Trigonal Li2BiVO6 from first principles

Li2BiVO6 was built from Li2TaNbO6 (R3; itself made from LiTaO3 by substitution) by replacing Ta by Bi, then replacing Nb by V.

The geometry is from PBEsol (VASP, 520 eV cutoff) under symmetry constraints. Single-point runs followed with the hybrid PBE0 (VASP) and PBE+U (GPAW; U = 3.25 eV on V 3d).

Computing times, on virtual CPUs of a shared server
Method | k-points | One run
PBEsol (VASP) | 6×6×6 | not given
PBE+U (GPAW) | 6×6×6 | 4.1 min on 2 CPUs
PBE0 (VASP) | 3×3×3 | not given
One run is the wall time to compute the 10-atom cell from scratch, at fixed geometry with those k-points, plus any analysis of its bands, orbitals and charges, which differs between methods.

The PBE0 k-mesh misses a band edge, which was reached by a step of 0.29 eV along the PBEsol bands. Spin-orbit coupling is left out of the properties listed below, though the crystal holds Bi.

{"space_group": "R3 (No. 146, hexagonal axes)", "abc_angstrom": [5.133, 5.133, 13.621], "angles": [90, 90, 120], "sites": [["Li", "3a", 0, 0, 0.2947], ["Li", "3a", 0, 0, 0.7818], ["O", "9b", 0.0116, 0.6337, 0.2288], ["O", "9b", 0.0442, 0.381, 0.0681], ["V", "3a", 0, 0, 0.5041], ["Bi", "3a", 0, 0, 0.0053]]}

Li has 6 O at 1.94 to 2.28 Å; V has 6 O at 1.76 to 2.03 Å; Bi has 6 O at 2.04 to 2.24 Å.

Property | Method and value
Band gap (eV) | PBEsol gives 1.10, PBE0 gives 3.05, PBE+U gives 1.22
Formation energy (eV/atom) | PBEsol gives −1.791
Volume per atom (Å³) | PBEsol gives 10.36
Harmonic-mean electron mass (m_e) | PBEsol gives 1.187

In PBEsol the gap is indirect; the valence edge is mainly O p; the conduction edge is mainly O p and V d.

At 0 K, the machine-learned potential PET-MAD-S 1.6+D3(BJ) finds no imaginary vibration in a supercell of 80 atoms.